Relaxed structures: Ti3NSe

In Ti3NSe, one Se atom in 6 was replaced by S, Br or Te. All runs used one cell of 30 atoms, in which the atoms and the lattice relaxed.

Ti3NSe (Cmcm), relaxed in HSE06:
{"group": "Cmcm", "cell": {"a": 3.233, "b": 10.496, "c": 7.741}, "sites": [["N", "4a", 0, 0, 0], ["Se", "4c", 0, 0.2608, 0.75], ["Ti", "4c", 0, 0.05, 0.25], ["Ti", "8f", 0, 0.3725, 0.0559]]}

S substituting for Se in Ti3NSe (Cmcm), 1 in 6, relaxed in r2SCAN:
{"group": "Amm2", "cell": {"a": 7.791, "b": 9.708, "c": 10.501}, "sites": [["N", "4c", 0.2502, 0, 0.3341], ["N", "8f", 0.2511, 0.1675, 0.8333], ["S", "2b", 0.5, 0, 0.5956], ["Se", "2a", 0, 0, 0.0726], ["Se", "4d", 0, 0.1673, 0.5748], ["Se", "4e", 0.5, 0.1661, 0.0929], ["Ti", "2a", 0, 0, 0.3861], ["Ti", "2b", 0.5, 0, 0.2827], ["Ti", "4c", 0.2001, 0, 0.7032], ["Ti", "4c", 0.305, 0, 0.9586], ["Ti", "4d", 0, 0.1668, 0.8829], ["Ti", "4e", 0.5, 0.1636, 0.7768], ["Ti", "8f", 0.195, 0.1664, 0.2074], ["Ti", "8f", 0.31, 0.1632, 0.4634]]}

S substituting for Se in Ti3NSe (Cmcm), 1 in 6, relaxed in PBEsol:
{"group": "Amm2", "cell": {"a": 7.761, "b": 9.585, "c": 10.404}, "sites": [["N", "4c", 0.2502, 0, 0.3342], ["N", "8f", 0.2512, 0.1676, 0.8334], ["S", "2b", 0.5, 0, 0.5942], ["Se", "2a", 0, 0, 0.0738], ["Se", "4d", 0, 0.1671, 0.5761], ["Se", "4e", 0.5, 0.1659, 0.0917], ["Ti", "2a", 0, 0, 0.3861], ["Ti", "2b", 0.5, 0, 0.2825], ["Ti", "4c", 0.2014, 0, 0.7034], ["Ti", "4c", 0.3035, 0, 0.9591], ["Ti", "4d", 0, 0.167, 0.8831], ["Ti", "4e", 0.5, 0.1637, 0.7764], ["Ti", "8f", 0.1965, 0.1663, 0.207], ["Ti", "8f", 0.3087, 0.1634, 0.4635]]}

S substituting for Se in Ti3NSe (Cmcm), 1 in 6, relaxed in HSE06:
{"group": "Amm2", "cell": {"a": 7.722, "b": 9.669, "c": 10.422}, "sites": [["N", "4c", 0.2501, 0, 0.3343], ["N", "8f", 0.2509, 0.1672, 0.8331], ["S", "2b", 0.5, 0, 0.596], ["Se", "2a", 0, 0, 0.0719], ["Se", "4d", 0, 0.1673, 0.5743], ["Se", "4e", 0.5, 0.1656, 0.0937], ["Ti", "2a", 0, 0, 0.3856], ["Ti", "2b", 0.5, 0, 0.2843], ["Ti", "4c", 0.2005, 0, 0.7015], ["Ti", "4c", 0.3045, 0, 0.9594], ["Ti", "4d", 0, 0.1665, 0.8822], ["Ti", "4e", 0.5, 0.1637, 0.7772], ["Ti", "8f", 0.1948, 0.1665, 0.2064], ["Ti", "8f", 0.3103, 0.1632, 0.4647]]}

Br substituting for Se in Ti3NSe (Cmcm), 1 in 6, relaxed in r2SCAN:
{"group": "Amm2", "cell": {"a": 7.834, "b": 9.716, "c": 10.637}, "sites": [["Br", "2b", 0.5, 0, 0.5978], ["N", "4c", 0.2511, 0, 0.3308], ["N", "8f", 0.2484, 0.1665, 0.8342], ["Se", "2a", 0, 0, 0.0752], ["Se", "4d", 0, 0.1645, 0.5711], ["Se", "4e", 0.5, 0.1719, 0.0921], ["Ti", "2a", 0, 0, 0.3777], ["Ti", "2b", 0.5, 0, 0.2751], ["Ti", "4c", 0.1888, 0, 0.7121], ["Ti", "4c", 0.3055, 0, 0.9618], ["Ti", "4d", 0, 0.1668, 0.8866], ["Ti", "4e", 0.5, 0.1699, 0.7918], ["Ti", "8f", 0.195, 0.1684, 0.2059], ["Ti", "8f", 0.3037, 0.1664, 0.4552]]}

Br substituting for Se in Ti3NSe (Cmcm), 1 in 6, relaxed in PBEsol:
{"group": "Amm2", "cell": {"a": 7.807, "b": 9.567, "c": 10.557}, "sites": [["Br", "2b", 0.5, 0, 0.5969], ["N", "4c", 0.2512, 0, 0.3302], ["N", "8f", 0.2484, 0.1666, 0.8346], ["Se", "2a", 0, 0, 0.0762], ["Se", "4d", 0, 0.1642, 0.5721], ["Se", "4e", 0.5, 0.1719, 0.0912], ["Ti", "2a", 0, 0, 0.3773], ["Ti", "2b", 0.5, 0, 0.2751], ["Ti", "4c", 0.1918, 0, 0.711], ["Ti", "4c", 0.3036, 0, 0.9622], ["Ti", "4d", 0, 0.1669, 0.8866], ["Ti", "4e", 0.5, 0.1688, 0.7914], ["Ti", "8f", 0.1965, 0.1689, 0.2055], ["Ti", "8f", 0.3023, 0.1656, 0.4562]]}

Br substituting for Se in Ti3NSe (Cmcm), 1 in 6, relaxed in HSE06:
{"group": "Amm2", "cell": {"a": 7.775, "b": 9.684, "c": 10.526}, "sites": [["Br", "2b", 0.5, 0, 0.5988], ["N", "4c", 0.2511, 0, 0.3304], ["N", "8f", 0.2484, 0.1666, 0.8344], ["Se", "2a", 0, 0, 0.0751], ["Se", "4d", 0, 0.1642, 0.5705], ["Se", "4e", 0.5, 0.1721, 0.0922], ["Ti", "2a", 0, 0, 0.3758], ["Ti", "2b", 0.5, 0, 0.2751], ["Ti", "4c", 0.1893, 0, 0.7112], ["Ti", "4c", 0.3056, 0, 0.9637], ["Ti", "4d", 0, 0.1668, 0.8855], ["Ti", "4e", 0.5, 0.17, 0.7933], ["Ti", "8f", 0.1954, 0.1683, 0.2044], ["Ti", "8f", 0.3036, 0.1663, 0.4566]]}

Te substituting for Se in Ti3NSe (Cmcm), 1 in 6, relaxed in r2SCAN:
{"group": "Amm2", "cell": {"a": 7.855, "b": 9.798, "c": 10.659}, "sites": [["N", "4c", 0.2483, 0, 0.3321], ["N", "8f", 0.2485, 0.1649, 0.8328], ["Se", "2a", 0, 0, 0.074], ["Se", "4d", 0, 0.1667, 0.5723], ["Se", "4e", 0.5, 0.1662, 0.0936], ["Te", "2b", 0.5, 0, 0.5903], ["Ti", "2a", 0, 0, 0.3837], ["Ti", "2b", 0.5, 0, 0.285], ["Ti", "4c", 0.1886, 0, 0.7105], ["Ti", "4c", 0.3057, 0, 0.9605], ["Ti", "4d", 0, 0.1662, 0.8852], ["Ti", "4e", 0.5, 0.1699, 0.7896], ["Ti", "8f", 0.1938, 0.1664, 0.2071], ["Ti", "8f", 0.2984, 0.1708, 0.455]]}

Te substituting for Se in Ti3NSe (Cmcm), 1 in 6, relaxed in PBEsol:
{"group": "Amm2", "cell": {"a": 7.843, "b": 9.658, "c": 10.549}, "sites": [["N", "4c", 0.2484, 0, 0.3321], ["N", "8f", 0.2483, 0.1649, 0.8326], ["Se", "2a", 0, 0, 0.0755], ["Se", "4d", 0, 0.1669, 0.5737], ["Se", "4e", 0.5, 0.1663, 0.092], ["Te", "2b", 0.5, 0, 0.5892], ["Ti", "2a", 0, 0, 0.3835], ["Ti", "2b", 0.5, 0, 0.2855], ["Ti", "4c", 0.1906, 0, 0.7096], ["Ti", "4c", 0.3034, 0, 0.9606], ["Ti", "4d", 0, 0.1659, 0.8846], ["Ti", "4e", 0.5, 0.1699, 0.7905], ["Ti", "8f", 0.1963, 0.1667, 0.2066], ["Ti", "8f", 0.2959, 0.1706, 0.4557]]}

Te substituting for Se in Ti3NSe (Cmcm), 1 in 6, relaxed in HSE06:
{"group": "Amm2", "cell": {"a": 7.786, "b": 9.759, "c": 10.578}, "sites": [["N", "4c", 0.2486, 0, 0.3322], ["N", "8f", 0.2487, 0.1649, 0.833], ["Se", "2a", 0, 0, 0.0733], ["Se", "4d", 0, 0.1667, 0.5715], ["Se", "4e", 0.5, 0.1669, 0.0941], ["Te", "2b", 0.5, 0, 0.5911], ["Ti", "2a", 0, 0, 0.3828], ["Ti", "2b", 0.5, 0, 0.2838], ["Ti", "4c", 0.1881, 0, 0.7096], ["Ti", "4c", 0.3067, 0, 0.9626], ["Ti", "4d", 0, 0.1665, 0.8845], ["Ti", "4e", 0.5, 0.1697, 0.7905], ["Ti", "8f", 0.1937, 0.1662, 0.2057], ["Ti", "8f", 0.2985, 0.1709, 0.456]]}
